Computed properties of SrTaSbO6 (P312)

This crystal was modelled from SrTa2O6 (P-31m) by replacing 50% of the Ta by Nb in an ordered pattern, then replacing Nb by Sb.

Method
Structure relaxed by HSE06 in the program VASP. Relaxed separately: r2SCAN (VASP) and the machine-learned potential MACE-MPA-0.

Computing times, on virtual CPUs of a shared Intel Xeon server
Method | k-points | One run
HSE06 (VASP) | 3×3×3 | 7.6 min on 6 CPUs
r2SCAN (VASP) | 6×6×5 | 2.3 min on 1 CPU
mBJ (VASP) | 6×6×5 | 3.1 min on 1 CPU
LMBJ (VASP) | 6×6×5 | 3.5 min on 1 CPU
DD-r2SCANH (VASP) | 3×3×3 | 6.2 min on 4 CPUs
HSE06+BSE (VASP) | 6×6×5 | 14 min on 16 CPUs
MACE-MPA-0 | n/a | under 1 s on 1 CPU
One run is the wall time to compute the 9-atom cell from scratch, at fixed geometry with those k-points, plus any analysis of its bands, orbitals and charges, which differs between methods. One run of DD-r2SCANH (VASP) leaves out the run for its permittivity. Semilocal runs correct the energies, forces and stresses of HSE06 (VASP) for a coarse k-mesh, and a single run's time leaves them out. The time of a method with +BSE in its name includes its semilocal bands and screening, but not the run whose gap it borrows.

Spin-orbit coupling is left out of the properties listed below, though the crystal holds Sb. The HSE06 k-mesh is coarse, which can put its gap about 0.05 eV off.

Structure
The crystal is trigonal (P312). Its primitive cell in POSCAR format:
SrTaSbO6
1.0
0 -2.6619 4.6106
0 5.3239 0
-5.3549 0 0
O Sr Sb Ta
6 1 1 1
Direct
0.3813 0.9992 0.2957
0.6179 0.9992 0.7043
0.0008 0.3821 0.2957
0.0008 0.6187 0.7043
0.6179 0.6187 0.2957
0.3813 0.3821 0.7043
0 0 0
0.3333 0.6667 0.5
0.6667 0.3333 0.5

Properties
Property | HSE06 | r2SCAN | MACE-MPA-0
Band gap (eV) | 4.70 | 3.57 | n/a
Formation energy (eV/atom) | −2.521 | −2.682 | −2.617
Volume per atom (Å³) | 14.60 | 14.58 | 15.08
Bulk modulus (GPa) | n/a | n/a | 82
Harmonic-mean electron mass (m_e) | 0.581 | 0.594 | n/a
Highest TO phonon at Γ (cm⁻¹) | n/a | n/a | 709

In HSE06 the gap is indirect; the conduction edge is mainly Ta d and Sb s. LMBJ in the program VASP disagrees on the harmonic-mean electron mass, giving 0.907 m_e. mBJ in the program VASP disagrees on the harmonic-mean electron mass, giving 0.856 m_e. Excitons were added by the Bethe-Salpeter equation (HSE06+BSE, in VASP), on r2SCAN bands moved rigidly to the gap of HSE06. In tests, such excitons' binding energies lay 10 to 90% above those of published calculations. The ions are held still. In a polar crystal their screening weakens the real binding, at times severalfold if it is well under 1 eV. The equation's k-mesh and limited bands can put its refractive index 5% off, or 10% near the absorption edge. HSE06's gap is often 1 to 3 eV too narrow in a wide-gap crystal, and about 1 eV in a thin film, which puts the excitons too low by as much, and an index up to 15% too high. In HSE06+BSE, the lowest direct exciton's binding energy is 0.90 eV and the mean refractive index at 589 nm is 1.99. The binding energy counts from the smallest direct gap, and that exciton is dark or weak.

Stability
At 0 K, PBEsol in the program VASP finds no imaginary vibration at the zone centre.